Tetragonal NdCo2PbSn from first principles

The starting structure is that of PrCu2Sn2 (P4/nmm), with Pr replaced by Nd, Cu replaced by Co, and the Sn on one of its sites replaced by Pb.

VASP relaxed the atoms and the lattice in PBE, with PBE PAW potentials (Co, Sn_d, Nd_3, Pb_d), a 520 eV cutoff, Gaussian smearing of 0.1 eV and 6×6×2 k-points along the computed cell's own vectors. The spins are collinear and spin–orbit coupling is left out, so no moment has an orbital part. An atom's moment is the part within a sphere round it, so the atoms' moments needn't add up to the cell's. In a test, such moments on V to Ni lay typically 0.2 to 0.4 μB from measured ordered moments. In a test, a search of spin orders like the one below ended with antiparallel spins for three in four known antiferromagnets, and with parallel ones for seven in eight ferromagnets.

Computing times, on virtual CPUs of a shared server
Method | k-points | Work | Runs | Total CPU time
PBE (VASP) | 6×6×2 | 1 cell of 20 atoms, relaxed | 8 | 8.4 h
A total includes any relaxation, mostly from another method's geometry, and further runs for band edges, spin states, other properties or references, whose cells and meshes can differ.

The 4f electrons of Nd are frozen in the core, as in Nd³⁺, so no computed moment includes theirs. By Hund's rules the free ion has 3.27 μB, from spin and orbit together, and a crystal's field can lower that. The PBE formation energy is against the pure elements, each relaxed by the same method, and has no fitted corrections. In a test on known compounds, such values lay typically 0.05 eV per atom from measured enthalpies, and over 0.18 in one case of ten. It doesn't show whether the crystal is stable against other compounds.

Net spin moment of the 20-atom cell, without the 4f electrons of Nd: PBE gives 0.00 μB
Formation energy: PBE gives −0.139 eV/atom
Volume: PBE gives 20.78 Å³ per atom

In PBE the state given has antiparallel spins that cancel, and no gap or one of under 0.1 eV. Its spins started with sizes of 2.5 μB on some of the Co. The cell was doubled to hold this order. The crystal was first relaxed from a start with parallel spins, and two other patterns of signs were then tried at that geometry. The lower lay 2 meV per atom of Co below the first state, so it was relaxed in its turn and is the one given. The first had parallel spins, with a net moment of 2.86 μB for this cell. So small a difference leaves the true order open. The relaxation kept the symmetry of the atoms and their starting spins. Any distortions of under 0.02 Å were then averaged out.

The crystal is tetragonal (P4/nmm). Its 20-atom cell in fractional coordinates:
a, b, c = 4.557, 4.557, 20.017 Å; α, β, γ = 90°, 90°, 90°
Co 0 0 0
Co 0.5 0.5 0
Co 0 0.5 0.3159
Co 0.5 0 0.1841
Co 0 0 0.5
Co 0.5 0.5 0.5
Co 0 0.5 0.8159
Co 0.5 0 0.6841
Sn 0 0.5 0.4396
Sn 0.5 0 0.0604
Sn 0 0.5 0.9396
Sn 0.5 0 0.5604
Nd 0 0.5 0.115
Nd 0.5 0 0.385
Nd 0 0.5 0.615
Nd 0.5 0 0.885
Pb 0 0 0.25
Pb 0.5 0.5 0.25
Pb 0 0 0.75
Pb 0.5 0.5 0.75

Spin moments in μB, without the 4f electrons of Nd, in the same order of atoms:
PBE: 0.87 0.87 0.13 −0.13 −0.87 −0.87 −0.13 0.13 0.02 −0.02 −0.02 0.02 0.00 0.00 0.00 0.00 0.00 0.00 0.00 0.00